Computed properties of Ca6MgTl (R-3m)

The starting structure is that of Ca3Tl (Fm-3m), with half of the Tl replaced by Mg in one ordered arrangement.

We optimised the atoms and lattice with plane-wave r2SCAN in VASP, keeping the symmetry. For comparison we relaxed it with PBEsol (VASP) and the machine-learned potential SevenNet-l3i5.

Computing times, on virtual CPUs of a shared server
Method | k-points | One run
r2SCAN (VASP) | 8×8×8 | not given
r2SCAN (GPAW) | 8×8×8 | 24 min on 8 CPUs
PBEsol (VASP) | 8×8×8 | not given
SevenNet-l3i5 | n/a | under 1 s on 1 CPU
One run is the wall time to compute the 8-atom cell from scratch, at fixed geometry with those k-points, plus any analysis of its bands, orbitals and charges, which differs between methods.

A machine-learned potential finds that this structure, once disturbed, distorts and gains at least 18 meV per atom. The density of states is a broadened average over interpolated bands, and can be 20% or more from the value at the Fermi level itself. The k-mesh alone can make changes of about 3% in the density of states, so its trend here is hardly resolved.

Method | Formation energy (eV/atom) | Volume per atom (Å³) | Density of states at E_F (states/eV per atom)
r2SCAN | −0.108 | 34.50 | 0.68
PBEsol | −0.108 | 33.09 | 0.85
SevenNet-l3i5 | −0.086 | 34.63 | n/a

It has no band gap in r2SCAN, and the states at the Fermi level are mainly Ca d.

At 0 K, SevenNet-l3i5 finds almost no stiffness against one strain.

The crystal is trigonal (R-3m). Its primitive cell in JSON:
{"lattice_angstrom": [[-2.9008, -5.0244, 0.0], [-2.9008, 5.0244, 0.0], [2.9008, -1.6748, -9.4691]], "species": ["Mg", "Ca", "Ca", "Ca", "Ca", "Ca", "Ca", "Tl"], "fractional": [[0.5, 0.0, 0.5], [0.245, 0.4901, 0.7351], [0.6278, 0.2556, 0.8833], [0.8786, 0.7572, 0.6358], [0.755, 0.5099, 0.2649], [0.1214, 0.2428, 0.3642], [0.3722, 0.7444, 0.1167], [0.0, 0.0, 0.0]]}